Relaxed structures: TiTa3Nb2C3

One point defect at a time was put into TiTa3Nb2C3: C vacancy (site 1 of 3); Ta vacancy (site 1 of 3); Nb-on-Ta antisite (site 3 of 3). The perfect cell has 36 atoms. Its lattice was held, and the atoms relaxed.

A neutral C vacancy (site 1 of 3) in TiTa3Nb2C3 (P3m1), 36-atom cell, relaxed in r2SCAN:
{"group": "P3m1", "cell": {"a": 6.208, "c": 14.858}, "sites": [["C", "1a", 0, 0, 0.3345], ["C", "1a", 0, 0, 0.6638], ["C", "3d", 0.0003, 0.5001, 0.3348], ["C", "3d", 0.5001, 0.0001, 0.6639], ["C", "3d", 0.5002, 0.0003, 0.0025], ["Nb", "1b", "1/3", "2/3", 0.919], ["Nb", "1c", "2/3", "1/3", 0.7502], ["Nb", "3d", 0.1668, 0.3335, 0.749], ["Nb", "3d", 0.3377, 0.1689, 0.9161], ["Ta", "1b", "1/3", "2/3", 0.2502], ["Ta", "1b", "1/3", "2/3", 0.5797], ["Ta", "1c", "2/3", "1/3", 0.085], ["Ta", "3d", 0.1686, 0.3372, 0.087], ["Ta", "3d", 0.3334, 0.1667, 0.5801], ["Ta", "3d", 0.3334, 0.1667, 0.251], ["Ti", "1c", "2/3", "1/3", 0.4158], ["Ti", "3d", 0.1665, 0.333, 0.4155]]}

A neutral C vacancy (site 1 of 3) in TiTa3Nb2C3 (P3m1), 36-atom cell, relaxed in PBEsol:
{"group": "P3m1", "cell": {"a": 6.175, "c": 14.749}, "sites": [["C", "1a", 0, 0, 0.3351], ["C", "1a", 0, 0, 0.664], ["C", "3d", 0.0005, 0.5002, 0.3353], ["C", "3d", 0.5001, 0.0002, 0.6643], ["C", "3d", 0.5001, 0.0003, 0.0019], ["Nb", "1b", "1/3", "2/3", 0.9188], ["Nb", "1c", "2/3", "1/3", 0.7505], ["Nb", "3d", 0.1667, 0.3333, 0.7489], ["Nb", "3d", 0.3371, 0.1686, 0.916], ["Ta", "1b", "1/3", "2/3", 0.2503], ["Ta", "1b", "1/3", "2/3", 0.58], ["Ta", "1c", "2/3", "1/3", 0.0844], ["Ta", "3d", 0.1681, 0.3362, 0.0865], ["Ta", "3d", 0.3334, 0.1667, 0.2511], ["Ta", "3d", 0.3335, 0.1668, 0.5803], ["Ti", "1c", "2/3", "1/3", 0.4156], ["Ti", "3d", 0.1666, 0.3332, 0.4154]]}

A neutral Ta vacancy (site 1 of 3) in TiTa3Nb2C3 (P3m1), 36-atom cell, relaxed in r2SCAN:
{"group": "P3m1", "cell": {"a": 6.208, "c": 14.858}, "sites": [["C", "1c", "2/3", "1/3", 0.0049], ["C", "1c", "2/3", "1/3", 0.3325], ["C", "1c", "2/3", "1/3", 0.6637], ["C", "3d", 0.1665, 0.333, 0.6633], ["C", "3d", 0.1669, 0.3339, 0.0027], ["C", "3d", 0.1734, 0.3468, 0.3364], ["Nb", "1a", 0, 0, 0.9166], ["Nb", "1b", "1/3", "2/3", 0.7489], ["Nb", "3d", 0.0001, 0.5001, 0.9182], ["Nb", "3d", 0.3327, 0.1663, 0.7486], ["Ta", "1a", 0, 0, 0.5779], ["Ta", "1b", "1/3", "2/3", 0.0888], ["Ta", "3d", 0.0085, 0.5042, 0.2531], ["Ta", "3d", 0.3296, 0.1648, 0.0865], ["Ta", "3d", 0.5002, 0.0003, 0.5798], ["Ti", "1b", "1/3", "2/3", 0.4198], ["Ti", "3d", 0.3261, 0.1631, 0.4099]]}

A neutral Ta vacancy (site 1 of 3) in TiTa3Nb2C3 (P3m1), 36-atom cell, relaxed in PBEsol:
{"group": "P3m1", "cell": {"a": 6.175, "c": 14.749}, "sites": [["C", "1c", "2/3", "1/3", 0.0043], ["C", "1c", "2/3", "1/3", 0.3332], ["C", "1c", "2/3", "1/3", 0.6639], ["C", "3d", 0.1665, 0.3331, 0.6635], ["C", "3d", 0.1669, 0.3338, 0.0024], ["C", "3d", 0.1726, 0.3452, 0.3366], ["Nb", "1a", 0, 0, 0.9168], ["Nb", "1b", "1/3", "2/3", 0.7486], ["Nb", "3d", 0.3328, 0.1664, 0.7485], ["Nb", "3d", 0.5, 0.0001, 0.9181], ["Ta", "1a", 0, 0, 0.5786], ["Ta", "1b", "1/3", "2/3", 0.088], ["Ta", "3d", 0.0083, 0.5041, 0.2531], ["Ta", "3d", 0.3304, 0.1652, 0.0864], ["Ta", "3d", 0.5001, 0.0003, 0.5797], ["Ti", "1b", "1/3", "2/3", 0.4201], ["Ti", "3d", 0.3271, 0.1635, 0.41]]}

A neutral Nb-on-Ta antisite (site 3 of 3) in TiTa3Nb2C3 (P3m1), 36-atom cell, relaxed in r2SCAN:
{"group": "P3m1", "cell": {"a": 6.208, "c": 14.858}, "sites": [["C", "1c", "2/3", "1/3", 0.0025], ["C", "1c", "2/3", "1/3", 0.3343], ["C", "1c", "2/3", "1/3", 0.664], ["C", "3d", 0.1666, 0.3331, 0.3347], ["C", "3d", 0.1667, 0.3333, 0.0025], ["C", "3d", 0.1673, 0.3346, 0.6641], ["Nb", "1a", 0, 0, 0.5791], ["Nb", "1a", 0, 0, 0.917], ["Nb", "1b", "1/3", "2/3", 0.7496], ["Nb", "3d", 0.333, 0.1665, 0.7489], ["Nb", "3d", 0.5, 0, 0.917], ["Ta", "1a", 0, 0, 0.2511], ["Ta", "1b", "1/3", "2/3", 0.0864], ["Ta", "3d", 0.0001, 0.5, 0.5801], ["Ta", "3d", 0.0004, 0.5002, 0.251], ["Ta", "3d", 0.3333, 0.1667, 0.0864], ["Ti", "1b", "1/3", "2/3", 0.4161], ["Ti", "3d", 0.3348, 0.1674, 0.4153]]}

A neutral Nb-on-Ta antisite (site 3 of 3) in TiTa3Nb2C3 (P3m1), 36-atom cell, relaxed in PBEsol:
{"group": "P3m1", "cell": {"a": 6.175, "c": 14.749}, "sites": [["C", "1c", "2/3", "1/3", 0.0019], ["C", "1c", "2/3", "1/3", 0.335], ["C", "1c", "2/3", "1/3", 0.6642], ["C", "3d", 0.1666, 0.3331, 0.3354], ["C", "3d", 0.1667, 0.3333, 0.0019], ["C", "3d", 0.1671, 0.3343, 0.6642], ["Nb", "1a", 0, 0, 0.5796], ["Nb", "1a", 0, 0, 0.9169], ["Nb", "1b", "1/3", "2/3", 0.7493], ["Nb", "3d", 0.3331, 0.1665, 0.7487], ["Nb", "3d", 0.5, 0, 0.9169], ["Ta", "1a", 0, 0, 0.2514], ["Ta", "1b", "1/3", "2/3", 0.0859], ["Ta", "3d", 0.0001, 0.5001, 0.5801], ["Ta", "3d", 0.0004, 0.5002, 0.2513], ["Ta", "3d", 0.3333, 0.1666, 0.0859], ["Ti", "1b", "1/3", "2/3", 0.416], ["Ti", "3d", 0.3346, 0.1673, 0.4154]]}
